Crystal record: Ti3SeO5 (P31m)

Ti3SeO5 was built from TiS2 (P-3m1) by replacing 83.3% of the S by O in an ordered pattern, then replacing S by Se.

Method
We optimised the atoms and lattice with plane-wave HSE06+D3 in VASP, keeping the symmetry. For comparison we relaxed it with r2SCAN+D3(BJ) (our DFT code) and LDA+U (Quantum ESPRESSO; U = 2.5 eV on Ti 3d with ortho-atomic projectors).

Computing times, on virtual CPUs of a shared AMD EPYC server
Method | k-points | One run
HSE06+D3 (VASP) | 3×3×3 | not given
r2SCAN+D3(BJ) (our DFT code) | 5×6×6 | 36 s on 1 CPU
LDA+U (Quantum ESPRESSO) | 5×6×6 | not given
DD-PBE0 (our DFT code) | 3×3×3 | 36 s on 1 CPU
RPA@r2SCAN (VASP) | n/a | not given
One run is the wall time to compute the 9-atom cell from scratch, at fixed geometry with those k-points, plus any analysis of its bands, orbitals and charges, which differs between methods. One run of DD-PBE0 (our DFT code) leaves out the run for its permittivity. Semilocal runs correct the energies, forces and stresses of HSE06+D3 (VASP) for a coarse k-mesh, and a single run's time leaves them out. The RPA's time for a cell covers about twenty starts of its program, on the primitive cell and several k-meshes, which count as one run.

HSE06+D3 (VASP): In tests on layered crystals, this functional mostly had a layer's own lattice within 1%, but put the layers 2 to 3% too far apart. The HSE06+D3 k-mesh is coarse, which can put its gap about 0.05 eV off.

Structure
The crystal is trigonal (P31m). Its primitive cell in JSON:
{"lattice_angstrom": [[0.0, 0.0, -5.5965], [4.5733, 2.6404, 0.0], [4.5733, -2.6404, 0.0]], "species": ["O", "O", "O", "O", "O", "Se", "Ti", "Ti", "Ti"], "fractional": [[0.8263, 0.3138, 0.6667], [0.8263, 0.6862, 0.9805], [0.8263, 0.0, 0.3529], [0.1414, 0.3333, 0.0], [0.1414, 0.6667, 0.3333], [0.2967, 0.0, 0.6667], [0.9805, 0.0, 0.0131], [0.9805, 0.3465, 0.3202], [0.9805, 0.6535, 0.6667]]}

Stability
At 0 K, HSE06+D3 finds no imaginary vibration at the zone centre, though rVV10 in our DFT code finds it unstable against strain. The RPA's numerical error is about 5 meV per atom in a crystal with a clear gap and 15 in one without, or at times three times that, so it doesn't resolve smaller differences. In RPA@r2SCAN (VASP), at the HSE06+D3 geometry, this crystal's formation energy from the elements is −2.688 eV/atom.

Properties
Property | Method and value
Band gap (eV) | HSE06+D3 gives 3.04, r2SCAN+D3(BJ) gives 2.04, LDA+U gives 1.97
Formation energy (eV/atom) | r2SCAN+D3(BJ) gives −2.833
Volume per atom (Å³) | HSE06+D3 gives 15.02, r2SCAN+D3(BJ) gives 14.83, LDA+U gives 14.64
Harmonic-mean hole mass (m_e) | r2SCAN+D3(BJ) gives 1.59

In HSE06+D3 the gap is indirect; the conduction edge is mainly Ti d. The tight-binding model GFN1-xTB disagrees on the volume per atom, giving 12.44 Å³.